Relaxed structures: C4F6

In C4F6 at 4.5 GPa, every F atom was replaced by Cl or Br. Each began in the structure of C4F6, and the atoms and the lattice relaxed at 4.5 GPa within its symmetry.

C4F6 (R-3m), at 4.5 GPa, relaxed in r2SCAN+D4 (our DFT code):
{"group": "R-3m", "cell": {"a": 7.037, "c": 7.559}, "sites": [["C", "6c", 0, 0, 0.0787], ["C", "6c", 0, 0, 0.2699], ["F", "18h", 0.1024, 0.2048, 0.6663]]}

C4F6 (R-3m), at 4.5 GPa, relaxed in LDA (CP2K):
{"group": "R-3m", "cell": {"a": 6.882, "c": 7.48}, "sites": [["C", "6c", 0, 0, 0.0798], ["C", "6c", 0, 0, 0.2714], ["F", "18h", 0.1051, 0.2101, 0.6637]]}

C4Cl6 (R-3m), at 4.5 GPa, relaxed in HSE06+D3 (VASP):
{"group": "R-3m", "cell": {"a": 8.748, "c": 8.234}, "sites": [["C", "6c", 0, 0, 0.073], ["C", "6c", 0, 0, 0.2496], ["Cl", "18h", 0.1087, 0.2173, 0.6774]]}

C4Cl6 (R-3m), at 4.5 GPa, relaxed in rVV10 (our DFT code):
{"group": "R-3m", "cell": {"a": 8.65, "c": 8.207}, "sites": [["C", "6c", 0, 0, 0.0741], ["C", "6c", 0, 0, 0.2511], ["Cl", "18h", 0.1092, 0.5546, 0.3399]]}

C4Cl6 (R-3m), at 4.5 GPa, relaxed in r2SCAN+D3(BJ) (our DFT code):
{"group": "R-3m", "cell": {"a": 8.669, "c": 8.187}, "sites": [["C", "6c", 0, 0, 0.0737], ["C", "6c", 0, 0, 0.2506], ["Cl", "18h", 0.1107, 0.2214, 0.6748]]}

C4Cl6 (R-3m), at 4.5 GPa, relaxed in r2SCAN+D4 (our DFT code):
{"group": "R-3m", "cell": {"a": 8.681, "c": 8.191}, "sites": [["C", "6c", 0, 0, 0.0737], ["C", "6c", 0, 0, 0.2505], ["Cl", "18h", 0.1105, 0.2211, 0.675]]}

C4Cl6 (R-3m), at 4.5 GPa, relaxed in LDA (CP2K):
{"group": "R-3m", "cell": {"a": 8.455, "c": 8.039}, "sites": [["C", "6c", 0, 0, 0.0755], ["C", "6c", 0, 0, 0.2543], ["Cl", "18h", 0.1067, 0.5534, 0.3375]]}

C4Br6 (R-3m), at 4.5 GPa, relaxed in HSE06+D3 (VASP):
{"group": "R-3m", "cell": {"a": 9.462, "c": 8.441}, "sites": [["Br", "18h", 0.1099, 0.2197, 0.6772], ["C", "6c", 0, 0, 0.0716], ["C", "6c", 0, 0, 0.2426]]}

C4Br6 (R-3m), at 4.5 GPa, relaxed in rVV10 (our DFT code):
{"group": "R-3m", "cell": {"a": 9.331, "c": 8.433}, "sites": [["Br", "18h", 0.1057, 0.5529, 0.3391], ["C", "6c", 0, 0, 0.0727], ["C", "6c", 0, 0, 0.2437]]}

C4Br6 (R-3m), at 4.5 GPa, relaxed in r2SCAN+D3(BJ) (our DFT code):
{"group": "R-3m", "cell": {"a": 9.355, "c": 8.406}, "sites": [["Br", "18h", 0.1094, 0.5547, 0.3412], ["C", "6c", 0, 0, 0.0723], ["C", "6c", 0, 0, 0.2435]]}

C4Br6 (R-3m), at 4.5 GPa, relaxed in r2SCAN+D4 (our DFT code):
{"group": "R-3m", "cell": {"a": 9.371, "c": 8.41}, "sites": [["Br", "18h", 0.1098, 0.5549, 0.3414], ["C", "6c", 0, 0, 0.0722], ["C", "6c", 0, 0, 0.2433]]}

C4Br6 (R-3m), at 4.5 GPa, relaxed in LDA (CP2K):
{"group": "R-3m", "cell": {"a": 9.146, "c": 8.247}, "sites": [["Br", "18h", 0.1033, 0.5516, 0.336], ["C", "6c", 0, 0, 0.0741], ["C", "6c", 0, 0, 0.2468]]}
